LuSc3S4F4 (I4mm)

LuSc3S4F4 was derived from YSF (P4/nmm) by replacing Y by Sc, then replacing 25% of the Sc by Lu in an ordered pattern.

We optimised the atoms and lattice with plane-wave HSE06 in our DFT code, keeping the symmetry. For comparison we relaxed it with r2SCAN (our DFT code), the hybrid PBE0+SOC (our DFT code) and the machine-learned potential SevenNet-0+D3(BJ).

Computing times, on virtual CPUs of a shared AMD EPYC server
Method | k-points | One run
HSE06 (our DFT code) | 5×5×5 | 48 s on 4 CPUs
r2SCAN (our DFT code) | 5×5×5 | 36 s on 1 CPU
MVS (VASP) | 5×5×5 | not given
PBE0+SOC (our DFT code) | 3×3×3 | 3.8 min on 2 CPUs
SevenNet-0+D3(BJ) | n/a | under 1 s on 1 CPU
One run is the wall time to compute the 12-atom cell from scratch, at fixed geometry with those k-points, plus any analysis of its bands, orbitals and charges, which differs between methods. Semilocal runs correct the energies, forces and stresses of PBE0+SOC (our DFT code) for a coarse k-mesh, and a single run's time leaves them out.

The formation energy's elemental references include the S8 molecule. PBE0 is a global hybrid on PBE. PBE0 typically makes a semiconductor's gap 0.5 eV too wide.

data_LuSc3S4F4
_symmetry_space_group_name_H-M 'I4mm'
_symmetry_Int_Tables_number 107
_cell_length_a 5.062
_cell_length_b 5.062
_cell_length_c 13.25
_cell_angle_alpha 90
_cell_angle_beta 90
_cell_angle_gamma 90
loop_
_atom_site_label
_atom_site_fract_x
_atom_site_fract_y
_atom_site_fract_z
F1 0.2476 0.2476 0.2491
S1 0 0 0.072
S2 0 0 0.5697
S3 0 0.5 0.4322
Lu1 0 0 0.8615
Sc1 0 0 0.3639
Sc2 0 0.5 0.1361

Property | HSE06 | r2SCAN | PBE0+SOC | SevenNet-0+D3(BJ)
Band gap (eV) | 1.74 | 1.19 | 2.39 | n/a
Formation energy (eV/atom) | −2.959 | −3.076 | n/a | −2.911
Volume per atom (Å³) | 14.15 | 14.16 | 14.13 | 14.05
Bulk modulus (GPa) | n/a | n/a | 125 | 126
Harmonic-mean electron mass (m_e) | n/a | 0.492 | n/a | n/a
Harmonic-mean hole mass (m_e) | n/a | 0.52 | n/a | n/a

In HSE06 the gap is direct in this ordered cell.

At 0 K, HSE06 finds no imaginary vibration at the zone centre. Its HSE06 energy of mixing from ScSF and LuSF in the P4/nmm structure is +12 meV/atom.